Relaxed structures: LaY3Si4

In LaY3Si4, a fraction x of the La atoms was replaced by Lu. Every composition used one cell of 16 atoms with 2 of these sites, and the atoms and the lattice relaxed.

LaY3Si4 (Cm), relaxed in r2SCAN (our DFT code):
{"group": "Cm", "cell": {"a": 8.769, "b": 12.847, "c": 6.839, "beta": 108.53}, "sites": [["La", "2a", 0.0141, 0.5, 0.547], ["La", "2a", 0.1522, 0.5, 0.1044], ["Si", "4b", 0.3229, 0.0993, 0.807], ["Si", "4b", 0.3356, 0.4022, 0.8077], ["Si", "4b", 0.4184, 0.158, 0.184], ["Si", "4b", 0.4294, 0.3463, 0.1904], ["Y", "2a", 0.0174, 0, 0.5528], ["Y", "2a", 0.1514, 0, 0.096], ["Y", "4b", 0.1021, 0.2513, 0.9002], ["Y", "4b", 0.2381, 0.2495, 0.4449]]}

LaY3Si4 (Cm), relaxed in PBEsol (our DFT code):
{"group": "Cm", "cell": {"a": 8.647, "b": 12.729, "c": 6.751, "beta": 108.45}, "sites": [["La", "2a", 0.0147, 0.5, 0.5457], ["La", "2a", 0.1518, 0.5, 0.1056], ["Si", "4b", 0.3229, 0.0994, 0.8057], ["Si", "4b", 0.3355, 0.4018, 0.8079], ["Si", "4b", 0.4182, 0.1576, 0.1844], ["Si", "4b", 0.4298, 0.3471, 0.1913], ["Y", "2a", 0.0167, 0, 0.5517], ["Y", "2a", 0.1521, 0, 0.0971], ["Y", "4b", 0.1019, 0.2516, 0.8992], ["Y", "4b", 0.2383, 0.25, 0.4458]]}

LaY3Si4 (Cm), relaxed in mBEEF (VASP):
{"group": "Cm", "cell": {"a": 8.775, "b": 12.756, "c": 6.816, "beta": 108.63}, "sites": [["La", "2a", 0.0148, 0.5, 0.5482], ["La", "2a", 0.152, 0.5, 0.1042], ["Si", "4b", 0.3245, 0.0985, 0.8091], ["Si", "4b", 0.3351, 0.4026, 0.8103], ["Si", "4b", 0.4189, 0.1575, 0.1825], ["Si", "4b", 0.4278, 0.3464, 0.1875], ["Y", "2a", 0.017, 0, 0.5538], ["Y", "2a", 0.1522, 0, 0.0978], ["Y", "4b", 0.1019, 0.2512, 0.8991], ["Y", "4b", 0.2379, 0.2494, 0.4437]]}

LaY3Si4 (Cm), relaxed in HSE06 (our DFT code):
{"group": "Cm", "cell": {"a": 8.744, "b": 12.8, "c": 6.826, "beta": 108.54}, "sites": [["La", "2a", 0.0142, 0.5, 0.5476], ["La", "2a", 0.1521, 0.5, 0.1032], ["Si", "4b", 0.3232, 0.0995, 0.8069], ["Si", "4b", 0.3352, 0.4018, 0.8077], ["Si", "4b", 0.4188, 0.1575, 0.1845], ["Si", "4b", 0.4293, 0.3466, 0.1907], ["Y", "2a", 0.0172, 0, 0.5535], ["Y", "2a", 0.1515, 0, 0.0961], ["Y", "4b", 0.1021, 0.2509, 0.8998], ["Y", "4b", 0.2381, 0.2495, 0.4445]]}

LaY6LuSi8 (Cm), relaxed in PBEsol (our DFT code):
{"group": "Cm", "cell": {"a": 8.496, "b": 12.536, "c": 6.783, "beta": 108.3}, "sites": [["La", "2a", 0.0144, 0.5, 0.5448], ["Lu", "2a", 0.1493, 0.5, 0.0919], ["Si", "4b", 0.3272, 0.0987, 0.8081], ["Si", "4b", 0.3324, 0.4024, 0.8125], ["Si", "4b", 0.4239, 0.1553, 0.1823], ["Si", "4b", 0.4241, 0.35, 0.1915], ["Y", "2a", 0.0138, 0, 0.5517], ["Y", "2a", 0.1533, 0, 0.0987], ["Y", "4b", 0.1025, 0.2503, 0.9006], ["Y", "4b", 0.2388, 0.2506, 0.4457]]}

LaY6LuSi8 (Cm), relaxed in mBEEF (VASP):
{"group": "Cm", "cell": {"a": 8.649, "b": 12.545, "c": 6.83, "beta": 108.49}, "sites": [["La", "2a", 0.0157, 0.5, 0.5486], ["Lu", "2a", 0.1503, 0.5, 0.0963], ["Si", "4b", 0.3284, 0.0977, 0.8107], ["Si", "4b", 0.3325, 0.4033, 0.8149], ["Si", "4b", 0.4233, 0.3492, 0.1877], ["Si", "4b", 0.4234, 0.1552, 0.1806], ["Y", "2a", 0.014, 0, 0.5532], ["Y", "2a", 0.153, 0, 0.0988], ["Y", "4b", 0.1022, 0.2504, 0.8992], ["Y", "4b", 0.2379, 0.2508, 0.4426]]}

LaY6LuSi8 (Cm), relaxed in HSE06 (our DFT code):
{"group": "Cm", "cell": {"a": 8.621, "b": 12.604, "c": 6.837, "beta": 108.41}, "sites": [["La", "2a", 0.0148, 0.5, 0.5475], ["Lu", "2a", 0.15, 0.5, 0.0932], ["Si", "4b", 0.327, 0.0988, 0.8088], ["Si", "4b", 0.3327, 0.4024, 0.8121], ["Si", "4b", 0.4233, 0.1553, 0.1825], ["Si", "4b", 0.4245, 0.3494, 0.1908], ["Y", "2a", 0.0147, 0, 0.5534], ["Y", "2a", 0.1524, 0, 0.0976], ["Y", "4b", 0.1024, 0.2503, 0.9005], ["Y", "4b", 0.2382, 0.2506, 0.4437]]}

Y3LuSi4 (Cm), relaxed in r2SCAN (our DFT code):
{"group": "Cm", "cell": {"a": 8.561, "b": 12.561, "c": 6.704, "beta": 108.62}, "sites": [["Lu", "2a", 0.0169, 0.5, 0.5529], ["Lu", "2a", 0.1507, 0.5, 0.0953], ["Si", "4b", 0.3255, 0.4032, 0.8049], ["Si", "4b", 0.3313, 0.0964, 0.8042], ["Si", "4b", 0.4228, 0.3479, 0.1901], ["Si", "4b", 0.4277, 0.1504, 0.1936], ["Y", "2a", 0.0136, 0, 0.5504], ["Y", "2a", 0.152, 0, 0.0982], ["Y", "4b", 0.1018, 0.2498, 0.8983], ["Y", "4b", 0.2384, 0.2498, 0.4447]]}

Y3LuSi4 (Cm), relaxed in PBEsol (our DFT code):
{"group": "Cm", "cell": {"a": 8.453, "b": 12.467, "c": 6.633, "beta": 108.59}, "sites": [["Lu", "2a", 0.0164, 0.5, 0.5517], ["Lu", "2a", 0.151, 0.5, 0.096], ["Si", "4b", 0.3254, 0.4026, 0.804], ["Si", "4b", 0.331, 0.097, 0.8036], ["Si", "4b", 0.423, 0.3483, 0.191], ["Si", "4b", 0.4278, 0.15, 0.1942], ["Y", "2a", 0.0135, 0, 0.5497], ["Y", "2a", 0.152, 0, 0.0985], ["Y", "4b", 0.1018, 0.2496, 0.898], ["Y", "4b", 0.2387, 0.2498, 0.4456]]}

Y3LuSi4 (Cm), relaxed in mBEEF (VASP):
{"group": "Cm", "cell": {"a": 8.585, "b": 12.468, "c": 6.682, "beta": 108.74}, "sites": [["Lu", "2a", 0.0162, 0.5, 0.5502], ["Lu", "2a", 0.1522, 0.5, 0.098], ["Si", "4b", 0.3256, 0.4034, 0.807], ["Si", "4b", 0.332, 0.0962, 0.8061], ["Si", "4b", 0.4224, 0.3477, 0.1886], ["Si", "4b", 0.4273, 0.1503, 0.1916], ["Y", "2a", 0.0135, 0, 0.5517], ["Y", "2a", 0.1523, 0, 0.0998], ["Y", "4b", 0.1015, 0.25, 0.8973], ["Y", "4b", 0.2382, 0.25, 0.444]]}

Y3LuSi4 (Cm), relaxed in HSE06 (our DFT code):
{"group": "Cm", "cell": {"a": 8.564, "b": 12.532, "c": 6.699, "beta": 108.64}, "sites": [["Lu", "2a", 0.0166, 0.5, 0.5531], ["Lu", "2a", 0.1512, 0.5, 0.0969], ["Si", "4b", 0.3264, 0.4026, 0.8047], ["Si", "4b", 0.3303, 0.097, 0.804], ["Si", "4b", 0.4236, 0.3482, 0.1907], ["Si", "4b", 0.4268, 0.1507, 0.1929], ["Y", "2a", 0.0141, 0, 0.5512], ["Y", "2a", 0.152, 0, 0.0982], ["Y", "4b", 0.1018, 0.25, 0.8981], ["Y", "4b", 0.2382, 0.25, 0.4441]]}
